Relaxed structures: Sc2InN3

In Sc2InN3, every In atom was replaced by Al or Ga. Each began in the structure of Sc2InN3, and the atoms and the lattice relaxed within its symmetry.

Sc2InN3 (P-3m1), relaxed in revTPSS (VASP):
{"group": "P-3m1", "cell": {"a": 3.246, "c": 7.85}, "sites": [["In", "1b", 0, 0, 0.5], ["N", "1a", 0, 0, 0], ["N", "2d", "1/3", "2/3", 0.324], ["Sc", "2d", "1/3", "2/3", 0.8344]]}

Sc2AlN3 (P-3m1), relaxed in revTPSS (VASP):
{"group": "P-3m1", "cell": {"a": 3.101, "c": 7.541}, "sites": [["Al", "1b", 0, 0, 0.5], ["N", "1a", 0, 0, 0], ["N", "2d", "1/3", "2/3", 0.3508], ["Sc", "2d", "1/3", "2/3", 0.8246]]}

Sc2GaN3 (P-3m1), relaxed in revTPSS (VASP):
{"group": "P-3m1", "cell": {"a": 3.151, "c": 7.559}, "sites": [["Ga", "1b", 0, 0, 0.5], ["N", "1a", 0, 0, 0], ["N", "2d", "1/3", "2/3", 0.3436], ["Sc", "2d", "1/3", "2/3", 0.826]]}

Sc2GaN3 (P-3m1), held on the lattice of Sc2InN3, relaxed in LDA (GPAW):
{"group": "P-3m1", "cell": {"a": 3.187, "c": 7.683}, "sites": [["Ga", "1b", 0, 0, 0.5], ["N", "1a", 0, 0, 0], ["N", "2d", "1/3", "2/3", 0.3406], ["Sc", "2d", "1/3", "2/3", 0.827]]}

Sc2GaN3 (P-3m1), held on the lattice of Sc2InN3, relaxed in revTPSS (VASP):
{"group": "P-3m1", "cell": {"a": 3.246, "c": 7.85}, "sites": [["Ga", "1b", 0, 0, 0.5], ["N", "1a", 0, 0, 0], ["N", "2d", "1/3", "2/3", 0.342], ["Sc", "2d", "1/3", "2/3", 0.8268]]}
